Relaxed structures from a DFT study of P on Ga's site in GaAs (F-43m)

They can include metastable forms and reference structures, such as a clean host or a free molecule. Learned potentials proposed many of the starting structures, and made any amorphous part.

A periodic cell (As27Ga26P, charge +2), relaxed in r2SCAN:
54
Lattice="-8.502 0 8.502 0 8.502 8.502 -8.502 8.502 0" pbc="T T T"
Ga -2.849 2.853 0.054
Ga -5.655 5.654 0.065
Ga -2.84 0.062 2.843
Ga -5.657 2.828 2.843
Ga -0.055 2.851 2.848
Ga -2.841 5.65 2.842
Ga -8.437 5.651 2.85
Ga -5.649 8.44 2.855
As -4.247 4.239 4.254
As -7.079 7.083 4.281
As -9.906 9.915 4.277
Ga -2.855 8.444 5.646
Ga -5.659 0.06 5.659
Ga -2.839 2.829 5.665
Ga -8.447 2.853 5.651
Ga -5.657 5.648 5.663
Ga -11.336 5.688 5.67
Ga -0.062 5.657 5.654
Ga -8.497 8.498 5.689
Ga -5.683 11.336 5.679
As -7.09 4.273 7.091
As -9.919 7.088 7.086
As -4.274 7.088 7.083
As -12.73 9.914 7.097
As -7.085 9.92 7.087
As -9.915 12.725 7.087
Ga -5.655 2.85 8.448
Ga -2.846 5.655 8.439
P -8.504 0.006 8.502
Ga -8.502 5.691 8.501
Ga -11.317 8.498 8.506
Ga -5.687 8.5 8.498
Ga -8.501 11.317 8.504
As -9.912 4.274 9.913
As -12.726 7.085 9.925
As -7.084 7.089 9.919
As -15.614 9.884 9.892
As -9.918 9.919 9.918
As -4.271 9.914 9.909
As -7.082 12.723 9.922
As -12.746 12.766 9.931
As -9.883 15.617 9.888
Ga -5.67 5.687 11.333
Ga -8.505 8.499 11.315
Ga -11.326 11.334 11.32
As -9.922 7.087 12.727
As -7.094 9.915 12.73
As -9.937 12.766 12.746
As -12.755 9.948 12.752
As -15.573 12.767 12.758
As -12.751 15.598 12.752
As -9.889 9.888 15.614
As -12.761 12.767 15.573
As -15.62 15.62 15.625

A periodic cell (As27Ga26P), relaxed in r2SCAN:
54
Lattice="-8.502 0 8.502 0 8.502 8.502 -8.502 8.502 0" pbc="T T T"
Ga -2.79 2.792 0.067
P -8.416 8.355 0.082
Ga -0.025 2.84 2.842
Ga -5.697 2.921 2.806
Ga -5.671 8.499 2.828
Ga -2.928 0.027 2.92
As -4.256 4.293 4.247
As -7.111 7.108 4.247
As -9.947 9.948 4.269
Ga -5.579 0.033 5.58
Ga -8.438 2.794 5.711
Ga -2.815 2.911 5.681
Ga -11.315 5.646 5.689
Ga -5.678 5.704 5.657
Ga -8.515 8.533 5.67
Ga -2.784 8.45 5.72
Ga -5.644 11.323 5.68
As -7.073 4.279 7.092
As -9.917 7.101 7.086
As -4.263 7.084 7.114
As -7.091 9.936 7.095
As -12.727 9.954 7.058
As -9.9 12.828 7.105
Ga -5.656 2.845 8.474
Ga -8.499 5.691 8.504
Ga -11.33 8.534 8.489
Ga -5.674 8.524 8.515
Ga -8.503 11.371 8.5
Ga -11.365 14.181 8.557
As -9.91 4.278 9.931
As -12.75 7.107 9.894
As -7.077 7.093 9.928
As -15.613 9.945 9.885
As -9.907 9.937 9.916
As -12.765 12.719 9.942
As -7.113 12.84 9.89
As -4.282 9.946 9.953
As -10.091 15.627 10.049
Ga -11.343 5.701 11.329
Ga -8.489 8.524 11.333
Ga -14.175 14.158 11.334
Ga -11.325 11.324 11.359
Ga -8.566 14.198 11.354
As -9.889 7.084 12.745
As -7.05 9.946 12.726
As -15.566 12.718 12.744
As -12.719 9.891 12.787
As -9.901 12.706 12.805
As -12.746 15.538 12.765
Ga -16.947 14.183 14.147
As -15.449 15.629 15.425
As -12.699 12.704 15.606
As -9.798 9.825 15.709
Ga -14.144 14.195 16.945

A periodic cell (As27Ga26P, charge -2), relaxed in r2SCAN:
54
Lattice="-8.502 0 8.502 0 8.502 8.502 -8.502 8.502 0" pbc="T T T"
Ga -2.745 2.768 0.06
Ga -5.698 2.949 2.811
Ga -8.595 5.732 2.864
Ga -2.893 0.082 2.97
As -7.094 7.128 4.234
As -4.241 4.31 4.261
As -9.89 10.003 4.278
Ga -14.023 8.558 5.605
Ga -11.296 5.623 5.697
Ga -5.699 5.704 5.676
Ga -8.505 8.531 5.673
Ga -2.831 8.489 5.676
Ga -11.29 11.423 5.713
Ga -8.439 2.751 5.77
As -7.042 4.239 7.124
As -9.899 7.089 7.102
As -4.273 7.098 7.102
As -12.723 9.996 7.104
As -7.079 9.962 7.094
As -9.886 12.87 7.112
P -0.405 7.77 8.142
Ga -14.139 5.74 8.405
Ga -8.485 5.654 8.516
Ga -11.327 8.534 8.495
Ga -5.672 8.532 8.522
Ga -8.499 11.399 8.505
Ga -2.865 5.707 8.561
Ga -14.232 11.259 8.631
As -15.8 9.763 9.701
As -12.763 7.129 9.909
As -7.061 7.082 9.943
As -9.906 9.96 9.926
As -12.777 12.721 9.917
As -7.109 12.886 9.892
As -9.881 4.245 9.962
As -4.273 9.964 9.966
As -10.17 15.619 10.089
Ga -14.27 8.603 11.231
Ga -11.326 5.71 11.311
Ga -8.479 8.534 11.337
Ga -16.87 11.269 11.268
Ga -11.359 11.345 11.365
Ga -14.138 14.145 11.361
As -9.898 7.102 12.739
As -12.766 9.877 12.742
As -7.031 9.954 12.74
As -15.583 12.73 12.733
As -9.879 12.674 12.818
As -12.701 15.565 12.782
Ga -8.429 5.721 14.15
Ga -14.14 11.348 14.146
As -15.423 15.647 15.367
As -12.689 12.687 15.619
As -9.853 9.743 15.672

A periodic cell (As27Ga26P, charge -2, net moment 2 μB), relaxed in r2SCAN:
54
Lattice="-8.502 0 8.502 0 8.502 8.502 -8.502 8.502 0" pbc="T T T"
Ga -5.676 2.919 2.827
Ga -2.874 0.072 2.897
Ga -8.531 5.702 2.877
As -7.068 7.138 4.239
As -9.896 9.98 4.248
As -4.235 4.309 4.267
Ga -5.601 0.069 5.63
Ga -11.321 5.679 5.681
Ga -5.664 5.731 5.688
Ga -8.5 8.534 5.661
Ga -11.316 11.37 5.688
Ga -8.524 2.826 5.751
As -7.052 4.273 7.103
As -9.902 7.11 7.1
As -4.225 7.127 7.108
As -12.753 9.978 7.108
As -7.071 9.953 7.09
As -9.915 12.795 7.09
P -8.985 15.921 8.017
Ga -11.256 2.829 8.479
Ga -14.124 5.702 8.473
Ga -8.486 5.675 8.517
Ga -11.339 8.533 8.504
Ga -5.65 8.536 8.521
Ga -8.502 11.375 8.502
Ga -11.373 14.16 8.543
Ga -14.269 11.269 8.595
As -15.787 9.752 9.718
As -12.761 7.138 9.937
As -7.065 7.107 9.938
As -9.911 9.953 9.935
As -4.249 9.989 9.931
As -12.799 12.713 9.918
As -7.098 12.836 9.905
As -9.902 4.275 9.953
As -10.073 15.551 10.066
Ga -16.911 11.273 11.237
Ga -11.314 5.732 11.343
Ga -14.242 8.645 11.261
Ga -8.48 8.535 11.355
Ga -11.355 11.359 11.368
Ga -14.155 14.161 11.351
As -15.588 12.716 12.711
As -9.895 7.129 12.782
As -12.728 9.9 12.778
As -7.072 9.986 12.759
As -9.902 12.741 12.792
As -12.738 15.613 12.765
Ga -16.962 14.164 14.139
Ga -14.137 11.36 14.151
Ga -11.24 8.604 14.269
As -15.435 15.552 15.438
As -12.712 12.744 15.603
As -9.729 9.83 15.783

A periodic cell (As27Ga26P, charge -4), relaxed in r2SCAN:
54
Lattice="-8.502 0 8.502 0 8.502 8.502 -8.502 8.502 0" pbc="T T T"
Ga -2.943 0.196 2.86
Ga -8.601 5.714 2.901
As -4.257 4.317 4.24
As -7.101 7.152 4.24
As -9.906 10.039 4.229
Ga -5.612 0.116 5.545
Ga -2.794 2.933 5.707
Ga -5.691 5.722 5.68
Ga -8.519 8.58 5.653
As -7.104 4.262 7.076
As -9.922 7.127 7.073
As -4.255 7.13 7.1
As -12.771 10.014 7.073
As -7.074 9.999 7.08
As -9.902 12.901 7.095
Ga -14.12 5.738 8.384
Ga -8.489 5.693 8.506
Ga -11.346 8.578 8.479
Ga -5.643 8.577 8.525
Ga -8.51 11.436 8.495
P -8.616 15.687 8.504
Ga -5.79 2.804 8.583
Ga -2.901 5.696 8.569
As -15.801 9.778 9.706
As -4.243 10.104 9.845
As -9.922 4.275 9.9
As -7.076 7.141 9.926
As -12.759 7.152 9.899
As -9.919 9.992 9.927
As -12.806 12.696 9.917
As -7.133 12.944 9.869
As -10.257 15.513 10.214
Ga -8.399 2.835 11.212
Ga -11.319 5.734 11.316
Ga -5.646 5.684 11.328
Ga -14.234 8.639 11.266
Ga -5.746 11.466 11.27
Ga -8.476 8.578 11.366
Ga -11.356 11.375 11.414
As -15.559 12.725 12.705
As -12.729 15.664 12.716
As -9.895 7.13 12.759
As -12.673 9.848 12.833
As -7.136 10.071 12.782
As -9.867 12.699 12.854
Ga -8.403 5.719 14.12
Ga -14.084 11.38 14.147
Ga -11.344 14.174 14.138
Ga -11.105 8.595 14.406
Ga -8.731 11.169 14.488
As -15.375 15.608 15.343
As -12.654 12.729 15.623
As -9.394 9.301 16.153
Ga -11.021 11.194 16.765

A periodic cell (As27Ga26P, charge -3, net moment 1 μB), relaxed in r2SCAN with forces of up to 0.23 eV/Å left:
54
Lattice="-8.502 0 8.502 0 8.502 8.502 -8.502 8.502 0" pbc="T T T"
Ga -5.734 2.972 2.771
Ga -2.945 0.126 2.898
Ga -8.592 5.72 2.888
As -4.253 4.319 4.243
As -7.087 7.139 4.24
As -9.915 9.998 4.237
Ga -5.583 0.079 5.548
Ga -2.814 2.901 5.687
Ga -5.681 5.723 5.682
Ga -8.515 8.55 5.653
As -7.069 4.25 7.089
As -9.909 7.105 7.085
As -4.246 7.12 7.107
As -12.762 9.982 7.075
As -7.083 9.973 7.084
As -9.918 12.844 7.077
P -8.792 15.683 8.274
Ga -14.134 5.74 8.402
Ga -8.493 5.66 8.507
Ga -11.343 8.548 8.484
Ga -5.662 8.549 8.516
Ga -8.515 11.413 8.489
Ga -2.877 5.686 8.554
Ga -14.283 11.252 8.586
As -15.795 9.719 9.712
As -9.915 4.257 9.933
As -12.76 7.139 9.912
As -7.072 7.101 9.925
As -9.912 9.965 9.919
As -4.276 10.037 9.905
As -12.798 12.684 9.903
As -7.139 12.925 9.864
As -10.185 15.557 10.155
Ga -16.909 11.272 11.219
Ga -11.316 5.733 11.324
Ga -8.48 8.546 11.345
Ga -14.232 8.626 11.268
Ga -14.157 14.139 11.33
Ga -11.357 11.348 11.384
As -7.082 10.018 12.735
As -15.585 12.701 12.708
As -12.731 15.597 12.736
As -9.892 7.123 12.765
As -12.704 9.864 12.8
As -9.889 12.695 12.823
Ga -14.115 11.355 14.144
Ga -16.929 14.202 14.133
Ga -11.323 14.15 14.171
Ga -11.194 8.572 14.316
Ga -8.567 11.235 14.319
As -15.397 15.614 15.366
As -12.691 12.719 15.61
As -9.62 9.628 15.901
Ga -11.193 11.257 16.921

A periodic cell (As27Ga26P, charge -1, net moment 1 μB), relaxed in r2SCAN:
54
Lattice="-8.502 0 8.502 0 8.502 8.502 -8.502 8.502 0" pbc="T T T"
P -7.915 7.85 0.575
Ga -0.05 2.84 2.795
Ga -8.545 5.693 2.858
As -4.267 4.305 4.233
As -7.097 7.121 4.248
As -9.957 9.95 4.246
Ga -2.837 2.906 5.66
Ga -5.681 5.715 5.673
Ga -8.52 8.537 5.659
As -7.118 4.269 7.047
As -12.751 9.955 7.049
As -9.938 7.105 7.065
As -4.247 7.139 7.072
As -7.098 9.959 7.073
As -9.921 12.824 7.086
Ga -5.701 2.85 8.447
Ga -14.133 5.684 8.464
Ga -8.518 5.68 8.486
Ga -2.87 5.716 8.518
Ga -11.342 8.536 8.486
Ga -5.676 8.537 8.495
Ga -8.511 11.381 8.494
As -9.953 4.264 9.886
As -12.748 7.117 9.91
As -7.107 7.112 9.899
As -15.573 9.912 9.92
As -9.931 9.959 9.91
As -4.27 9.986 9.89
As -12.788 12.746 9.903
As -7.106 12.824 9.898
As -10.031 15.602 10.032
Ga -11.322 5.712 11.325
Ga -5.702 5.674 11.307
Ga -8.509 8.537 11.331
Ga -5.699 11.395 11.306
Ga -14.14 8.542 11.363
Ga -2.927 8.556 11.35
Ga -11.352 11.368 11.351
As -7.117 9.989 12.738
As -15.605 12.742 12.723
As -12.786 15.591 12.728
As -9.93 7.141 12.763
As -12.719 9.928 12.786
As -9.917 12.744 12.783
Ga -8.486 5.718 14.142
Ga -5.654 8.565 14.083
Ga -8.602 11.279 14.242
Ga -14.154 11.364 14.156
Ga -11.356 14.17 14.151
Ga -11.246 8.617 14.264
As -15.46 15.599 15.486
As -12.718 12.736 15.591
As -9.73 9.78 15.775
Ga -11.263 11.272 16.908

A periodic cell (As64Ga63P), relaxed in r2SCAN:
128
Lattice="-11.336 0 11.336 0 11.336 11.336 -11.336 11.336 0" pbc="T T T"
Ga -2.818 2.796 0.052
Ga -0.031 2.827 2.849
Ga -2.843 5.674 2.84
Ga -8.526 11.314 2.809
As -4.26 4.255 4.25
As -7.092 7.095 4.244
As -9.943 9.916 4.244
As -12.777 12.746 4.266
Ga -2.844 2.845 5.679
Ga -5.675 5.678 5.661
Ga -8.516 8.503 5.659
Ga -2.831 8.493 5.66
Ga -11.347 11.333 5.673
Ga -5.66 11.307 5.676
Ga -8.5 14.148 5.669
Ga -11.327 16.979 5.665
As -7.086 4.255 7.077
As -9.926 7.08 7.082
As -4.254 7.091 7.082
As -12.761 9.912 7.087
As -7.098 9.909 7.091
As -9.928 12.749 7.089
As -15.594 12.753 7.077
As -12.761 15.595 7.091
Ga -11.285 2.796 8.518
Ga -5.655 2.846 8.492
Ga -8.497 5.674 8.492
Ga -2.827 5.691 8.509
Ga -11.342 8.494 8.502
Ga -5.677 8.493 8.505
Ga -14.176 11.338 8.495
Ga -8.511 11.331 8.506
Ga -2.798 11.282 8.538
Ga -5.655 14.143 8.512
Ga -11.344 14.172 8.502
Ga -8.493 16.982 8.497
As -9.907 4.254 9.916
As -12.755 7.069 9.917
As -7.084 7.072 9.927
As -15.584 9.912 9.911
As -9.924 9.91 9.921
As -4.26 9.902 9.934
As -18.404 12.747 9.894
As -12.756 12.75 9.916
As -7.091 12.745 9.925
As -15.58 15.596 9.912
As -9.925 15.584 9.92
As -12.745 18.45 9.928
Ga -8.484 2.83 11.303
Ga -11.335 5.661 11.336
Ga -14.169 8.494 11.331
Ga -8.504 8.491 11.337
Ga -16.997 11.333 11.325
Ga -11.338 11.333 11.334
Ga -5.679 11.326 11.345
Ga -14.169 14.172 11.328
Ga -8.509 14.168 11.337
Ga -17.008 16.979 11.346
Ga -11.339 17.012 11.333
Ga -5.657 16.977 11.335
Ga -14.199 19.821 11.368
P -11.302 22.592 11.368
As -15.589 7.08 12.747
As -18.425 9.916 12.73
As -12.751 9.91 12.749
As -15.582 12.749 12.745
As -21.277 12.788 12.726
As -12.752 15.585 12.748
As -9.939 18.459 12.733
As -12.756 4.254 12.764
As -9.916 7.068 12.756
As -7.089 9.905 12.76
As -9.919 12.747 12.754
As -4.275 12.742 12.779
As -18.424 15.558 12.754
As -7.102 15.595 12.754
As -15.606 18.39 12.767
As -12.901 21.246 12.861
Ga -17.011 8.502 14.157
Ga -11.334 8.491 14.168
Ga -14.165 11.332 14.162
Ga -8.499 11.333 14.174
Ga -17.003 14.149 14.172
Ga -11.335 14.169 14.164
Ga -5.691 14.181 14.173
Ga -19.841 16.974 14.167
Ga -14.176 16.983 14.179
Ga -8.52 17.036 14.152
Ga -17.012 19.817 14.179
Ga -11.385 19.84 14.177
Ga -14.257 22.663 14.252
As -12.744 7.072 15.589
As -15.58 9.91 15.575
As -9.912 9.905 15.584
As -18.428 12.725 15.579
As -12.746 12.746 15.583
As -7.081 12.748 15.591
As -21.254 15.557 15.583
As -15.582 15.556 15.598
As -9.918 15.595 15.571
As -18.423 18.388 15.586
As -12.763 18.395 15.605
As -15.624 21.225 15.626
Ga -11.327 11.327 16.994
Ga -14.16 14.143 17.018
Ga -8.498 14.181 16.981
Ga -17 16.977 17.009
Ga -11.338 16.977 17.015
Ga -19.829 19.818 16.997
Ga -14.177 19.817 17.016
Ga -17.003 22.653 17.006
As -12.737 9.902 18.412
As -15.56 12.72 18.449
As -9.893 12.742 18.398
As -12.738 15.541 18.447
As -18.411 15.556 18.426
As -21.242 18.391 18.405
As -15.577 18.385 18.432
As -18.382 21.224 18.386
Ga -14.16 16.964 19.848
Ga -22.641 19.823 19.812
Ga -16.991 19.817 19.832
Ga -19.755 22.664 19.751
As -21.145 21.25 21.112
As -18.403 18.395 21.246
As -12.686 12.71 21.322
As -15.562 15.541 21.27
Ga -19.83 19.84 22.626

A periodic cell (As64Ga63P, charge -1, net moment 1 μB), relaxed in r2SCAN:
128
Lattice="-11.336 0 11.336 0 11.336 11.336 -11.336 11.336 0" pbc="T T T"
P -10.722 10.691 0.605
Ga -5.671 2.839 2.83
Ga -0.042 2.824 2.811
As -4.252 4.261 4.25
As -7.085 7.095 4.249
As -9.918 9.92 4.254
As -12.77 12.748 4.256
Ga -8.506 2.841 5.665
Ga -2.838 2.841 5.671
Ga -5.665 5.681 5.669
Ga -8.507 8.508 5.673
Ga -11.335 11.332 5.666
Ga -5.637 11.334 5.698
As -7.085 4.262 7.083
As -9.919 7.081 7.085
As -4.245 7.099 7.089
As -12.755 9.919 7.084
As -7.08 9.919 7.092
As -15.591 12.754 7.079
As -9.921 12.755 7.083
As -12.756 15.595 7.087
Ga -5.661 2.843 8.495
Ga -8.508 5.667 8.508
Ga -2.824 5.689 8.511
Ga -11.34 8.495 8.501
Ga -5.659 8.512 8.519
Ga -14.173 11.338 8.498
Ga -8.5 11.34 8.504
Ga -11.335 14.176 8.5
As -9.943 4.239 9.889
As -12.753 7.075 9.918
As -7.082 7.08 9.928
As -15.586 9.919 9.916
As -9.92 9.918 9.918
As -4.237 9.946 9.906
As -18.411 12.751 9.901
As -12.753 12.757 9.918
As -7.083 12.754 9.925
As -15.583 15.596 9.916
As -9.92 15.594 9.921
As -12.745 18.446 9.928
Ga -8.519 2.83 11.29
Ga -11.336 5.646 11.335
Ga -19.801 8.486 11.314
Ga -14.169 8.495 11.332
Ga -8.505 8.497 11.339
Ga -2.854 8.52 11.337
Ga -17.003 11.332 11.336
Ga -11.336 11.338 11.336
Ga -5.657 11.335 11.343
Ga -14.17 14.177 11.336
Ga -8.499 14.177 11.337
Ga -11.329 17.019 11.342
Ga -17.008 16.992 11.351
As -12.78 4.237 12.727
As -9.924 7.074 12.748
As -7.089 9.921 12.75
As -4.252 12.786 12.733
As -18.439 15.56 12.745
As -15.583 7.079 12.752
As -18.413 9.919 12.754
As -12.753 9.918 12.752
As -21.213 12.756 12.785
As -15.587 12.756 12.751
As -9.918 12.757 12.754
As -12.75 15.594 12.752
As -7.085 15.598 12.756
As -15.591 18.418 12.758
As -9.921 18.446 12.75
As -12.836 21.227 12.85
Ga -8.511 5.649 14.161
Ga -14.16 5.665 14.163
Ga -16.994 8.507 14.165
Ga -11.333 8.497 14.168
Ga -5.679 8.496 14.168
Ga -19.804 11.342 14.201
Ga -14.167 11.34 14.172
Ga -8.5 11.337 14.173
Ga -2.899 11.361 14.188
Ga -17.009 14.164 14.175
Ga -11.335 14.177 14.173
Ga -14.169 17.005 14.18
Ga -8.512 17.02 14.159
Ga -11.36 19.826 14.2
As -12.742 7.079 15.591
As -15.577 9.918 15.592
As -9.922 9.921 15.585
As -18.385 12.744 15.621
As -12.747 12.755 15.59
As -7.081 12.754 15.592
As -21.261 15.558 15.567
As -15.587 15.581 15.584
As -9.915 15.599 15.587
As -18.429 18.405 15.58
As -12.752 18.39 15.623
As -15.603 21.246 15.591
Ga -14.151 8.512 17.014
Ga -8.504 8.496 16.994
Ga -11.329 11.336 17.016
Ga -19.831 14.163 16.998
Ga -14.172 14.168 17.015
Ga -22.655 16.991 17
Ga -17.007 16.994 17.002
Ga -11.346 16.978 17.029
Ga -14.174 19.828 17.003
Ga -17.006 22.653 17.003
As -12.765 9.947 18.437
As -15.565 12.745 18.443
As -9.938 12.788 18.42
As -18.424 15.58 18.421
As -12.751 15.568 18.437
As -21.25 18.419 18.421
As -15.591 18.415 18.417
As -18.417 21.246 18.407
Ga -11.335 8.523 19.824
Ga -8.481 11.367 19.774
Ga -16.994 14.167 19.836
Ga -19.827 17.004 19.839
Ga -14.176 16.988 19.832
Ga -17.003 19.828 19.835
Ga -14.092 11.427 19.917
Ga -11.43 14.1 19.902
As -21.149 21.228 21.177
As -15.57 15.566 21.257
As -18.381 18.387 21.256
As -12.591 12.606 21.416
Ga -14.106 14.098 22.578
Ga -16.976 16.975 22.663

A periodic cell (As64Ga63P, charge +1, net moment 1 μB), relaxed in r2SCAN:
128
Lattice="-11.336 0 11.336 0 11.336 11.336 -11.336 11.336 0" pbc="T T T"
Ga -5.664 5.657 0.007
Ga -8.489 8.493 0.009
Ga -2.838 2.829 0.055
Ga -5.683 2.846 2.843
Ga -0.049 2.838 2.846
Ga -8.504 5.676 2.832
Ga -2.844 5.678 2.842
Ga -11.328 8.494 2.846
Ga -5.665 8.496 2.834
Ga -8.508 11.292 2.827
Ga -2.883 0.022 2.879
As -7.087 7.089 4.248
As -4.255 4.256 4.251
As -9.929 9.916 4.262
As -12.767 12.75 4.27
Ga -8.492 2.846 5.653
Ga -2.846 2.846 5.678
Ga -11.328 5.657 5.671
Ga -5.67 5.673 5.665
Ga -0.006 5.658 5.665
Ga -14.172 8.494 5.676
Ga -8.501 8.496 5.67
Ga -2.839 8.493 5.659
Ga -11.342 11.336 5.683
Ga -5.666 11.316 5.669
Ga -8.504 14.159 5.669
As -7.084 4.257 7.081
As -9.923 7.087 7.085
As -4.253 7.088 7.082
As -12.758 9.915 7.088
As -7.093 9.916 7.089
As -15.588 12.753 7.083
As -9.921 12.753 7.089
As -12.756 15.588 7.09
Ga -8.456 0.023 8.453
Ga -11.281 2.83 8.496
Ga -5.657 2.846 8.489
Ga -8.493 5.679 8.491
Ga -2.837 5.673 8.498
Ga -16.995 8.494 8.5
Ga -11.336 8.503 8.504
Ga -5.677 8.493 8.496
Ga -0.013 8.488 8.482
Ga -14.17 11.339 8.501
Ga -8.508 11.333 8.506
Ga -2.825 11.281 8.51
Ga -11.34 14.168 8.504
Ga -5.666 14.157 8.507
Ga -8.499 16.991 8.5
As -9.916 4.269 9.916
As -12.756 7.083 9.915
As -7.087 7.084 9.921
As -15.582 9.914 9.913
As -9.921 9.918 9.92
As -4.268 9.912 9.926
As -18.401 12.751 9.905
As -12.753 12.752 9.918
As -7.09 12.752 9.919
As -15.581 15.588 9.915
As -9.919 15.584 9.917
As -12.75 18.422 9.921
Ga -8.489 2.84 11.285
Ga -11.336 5.683 11.335
Ga -5.67 5.658 11.329
Ga -14.167 8.503 11.335
Ga -8.506 8.501 11.334
Ga -2.854 8.487 11.322
Ga -16.987 11.336 11.329
Ga -11.337 11.336 11.335
Ga -5.687 11.333 11.339
Ga -14.167 14.168 11.331
Ga -8.506 14.168 11.338
Ga -11.338 16.994 11.333
P -11.327 22.649 11.343
As -15.585 7.087 12.749
As -18.409 9.916 12.742
As -21.284 12.754 12.721
As -9.927 18.424 12.745
As -12.755 4.269 12.756
As -9.915 7.083 12.756
As -12.751 9.918 12.75
As -7.09 9.912 12.757
As -4.274 12.749 12.765
As -15.582 12.753 12.751
As -9.92 12.752 12.752
As -18.429 15.569 12.753
As -12.754 15.584 12.752
As -7.094 15.589 12.754
As -15.59 18.412 12.761
As -12.814 21.26 12.8
Ga -11.337 8.501 14.166
Ga -5.677 8.494 14.171
Ga -14.165 11.333 14.164
Ga -8.503 11.338 14.168
Ga -17.002 14.159 14.167
Ga -11.334 14.168 14.165
Ga -19.842 16.993 14.166
Ga -14.172 16.991 14.172
As -12.749 7.084 15.585
As -15.582 9.916 15.579
As -9.914 9.912 15.582
As -18.432 12.744 15.574
As -12.752 12.752 15.582
As -7.085 12.752 15.586
As -21.254 15.569 15.579
As -15.587 15.573 15.591
As -9.917 15.589 15.577
As -18.422 18.404 15.586
As -12.761 18.414 15.589
As -15.6 21.237 15.599
Ga -8.5 8.494 16.995
Ga -11.331 11.333 16.985
Ga -5.668 11.334 17.004
Ga -14.165 14.157 17.005
Ga -17.002 16.991 17.005
As -12.745 9.912 18.404
As -15.57 12.741 18.438
As -9.906 12.749 18.397
As -18.416 15.573 18.421
As -12.749 15.565 18.434
As -21.246 18.412 18.418
As -15.583 18.404 18.424
As -18.408 21.237 18.408
Ga -14.164 16.99 19.843
As -18.418 18.414 21.247
As -21.206 21.261 21.195
As -12.71 12.73 21.297
As -15.573 15.564 21.258

A periodic cell (As64Ga63P, charge +2), relaxed in r2SCAN:
128
Lattice="-11.336 0 11.336 0 11.336 11.336 -11.336 11.336 0" pbc="T T T"
Ga -5.666 5.667 0.007
Ga -2.85 2.851 0.059
Ga -8.487 8.487 0.061
Ga -2.849 0.06 2.85
Ga -5.681 2.846 2.846
Ga -8.488 5.652 2.848
Ga -2.847 5.68 2.847
Ga -11.275 8.488 2.849
Ga -5.653 8.487 2.849
Ga -8.487 11.275 2.849
Ga -0.059 2.851 2.851
As -4.252 4.25 4.253
As -7.082 7.08 4.254
As -9.914 9.913 4.277
As -12.756 12.756 4.276
Ga -5.668 0.009 5.668
Ga -8.49 2.846 5.655
Ga -2.846 2.846 5.682
Ga -11.33 5.667 5.67
Ga -5.667 5.664 5.669
Ga -0.007 5.668 5.667
Ga -14.164 8.508 5.675
Ga -8.487 8.487 5.683
Ga -2.848 8.487 5.654
Ga -11.334 11.336 5.688
Ga -5.668 11.332 5.668
Ga -8.506 14.166 5.676
As -7.083 4.25 7.084
As -9.923 7.085 7.087
As -4.253 7.08 7.083
As -12.751 9.92 7.091
As -7.084 9.924 7.085
As -15.584 12.748 7.088
As -9.918 12.753 7.092
As -12.747 15.585 7.086
Ga -8.487 0.06 8.488
Ga -11.277 2.849 8.487
Ga -5.654 2.846 8.491
Ga -14.166 5.678 8.505
Ga -8.489 5.68 8.489
Ga -2.846 5.652 8.49
Ga -16.997 8.508 8.508
Ga -11.332 8.506 8.506
Ga -5.682 8.488 8.488
Ga -0.06 8.486 8.487
Ga -14.165 11.339 8.507
Ga -8.505 11.332 8.506
Ga -2.849 11.276 8.486
Ga -11.339 14.165 8.507
Ga -5.676 14.167 8.505
Ga -8.507 16.999 8.508
As -9.915 4.275 9.915
As -12.752 7.091 9.919
As -7.086 7.085 9.923
As -15.581 9.92 9.921
As -9.92 9.92 9.921
As -4.276 9.914 9.914
As -18.396 12.756 9.916
As -12.75 12.751 9.922
As -7.09 12.753 9.918
As -15.585 15.585 9.925
As -9.918 15.581 9.919
As -12.756 18.395 9.916
P -11.334 0 11.335
Ga -8.487 2.849 11.277
Ga -11.336 5.688 11.336
Ga -5.669 5.667 11.33
Ga -14.166 8.506 11.339
Ga -8.505 8.506 11.333
Ga -2.848 8.487 11.276
Ga -16.984 11.336 11.338
Ga -11.336 11.335 11.336
Ga -5.687 11.337 11.334
Ga -14.165 14.166 11.334
Ga -8.506 14.166 11.339
Ga -11.335 16.983 11.336
As -15.585 7.086 12.748
As -21.292 12.719 12.719
As -7.085 15.585 12.748
As -12.716 21.293 12.717
As -12.756 4.276 12.757
As -9.919 7.091 12.752
As -18.395 9.913 12.758
As -12.752 9.921 12.752
As -7.09 9.921 12.751
As -15.581 12.753 12.754
As -9.921 12.751 12.751
As -4.275 12.756 12.756
As -18.434 15.575 12.762
As -12.752 15.582 12.753
As -15.575 18.433 12.759
As -9.914 18.395 12.757
Ga -8.506 5.678 14.166
Ga -11.339 8.506 14.166
Ga -5.674 8.508 14.164
Ga -14.166 11.332 14.167
Ga -8.506 11.339 14.165
Ga -16.997 14.166 14.166
Ga -11.333 14.166 14.166
Ga -14.164 16.999 14.165
As -12.748 7.086 15.585
As -15.586 9.923 15.587
As -9.92 9.92 15.581
As -7.086 12.748 15.585
As -18.434 12.761 15.574
As -12.753 12.753 15.581
As -21.245 15.576 15.575
As -15.588 15.59 15.586
As -9.924 15.585 15.586
As -18.419 18.423 15.588
As -12.758 18.434 15.576
As -15.575 21.247 15.576
Ga -8.507 8.508 16.997
Ga -11.338 11.336 16.984
Ga -14.166 14.167 16.996
Ga -17.004 17.006 17.004
As -12.757 9.914 18.395
As -15.574 12.762 18.434
As -9.916 12.756 18.396
As -18.42 15.59 18.42
As -12.762 15.575 18.434
As -21.248 18.433 18.431
As -15.588 18.423 18.419
As -18.432 21.248 18.432
As -15.574 15.576 21.244
As -18.431 18.433 21.249
As -12.718 12.718 21.292
As -21.29 21.289 21.289
